Tetragonal ZrTi3Se8 from first principles

This crystal was modelled from ZrTi3O8 (P-4m2; itself made from TiO2 by substitution) by replacing O by Se.

Method
We optimised the atoms and lattice with plane-wave r2SCAN in VASP, keeping the symmetry. We then ran PBE (GPAW) on the result. For comparison we relaxed it with PBEsol (VASP) and the machine-learned potential SevenNet-l3i5.

Computing times, on virtual CPUs of a shared server
Method | k-points | One run
r2SCAN (VASP) | 6×6×3 | not given
r2SCAN (GPAW) | 6×6×3 | 17 min on 8 CPUs
PBEsol (VASP) | 6×6×3 | not given
PBE (GPAW) | 6×6×3 | 2.3 min on 8 CPUs
rSCAN (VASP) | 6×6×3 | not given
HSE06 (VASP) | 4×4×2 | not given
SevenNet-l3i5 | n/a | under 1 s on 1 CPU
One run is the wall time to compute the 12-atom cell from scratch, at fixed geometry with those k-points, plus any analysis of its bands, orbitals and charges, which differs between methods.

The cell's proportions changed by 28% as it relaxed. A machine-learned potential finds that this structure, once disturbed, distorts and gains at least 17 meV per atom. The density of states is a broadened average over interpolated bands, and can be 20% or more from the value at the Fermi level itself.

Structure
The crystal is tetragonal (P-4m2). Its primitive cell in extended XYZ format, in Å:
12
Lattice="5.1631 0 0 0 5.1631 0 0 0 10.8972" pbc="T T T"
Se 2.582 2.582 2.678
Se 2.582 0 10.626
Se 2.582 2.582 8.219
Se 2.582 0 5.584
Se 0 0 7.951
Se 0 2.582 5.313
Se 0 0 2.946
Se 0 2.582 0.271
Ti 2.582 0 8.077
Ti 0 2.582 2.821
Ti 0 0 5.449
Zr 2.582 2.582 0

Properties
Formation energy (eV/atom): r2SCAN gives −1.169, PBEsol gives −0.987, SevenNet-l3i5 gives −0.999
Volume per atom (Å³): r2SCAN gives 24.21, PBEsol gives 22.44, SevenNet-l3i5 gives 23.79
Density of states within 0.4 eV of E_F (states/eV per atom): r2SCAN gives 0.27, PBEsol gives 0.43, PBE gives 0.37

It has no band gap in r2SCAN, and the states at the Fermi level are mainly Ti d and Se p.

Stability
At 0 K, PBEsol finds it unstable, with imaginary vibration at the zone centre (down to 65i cm⁻¹).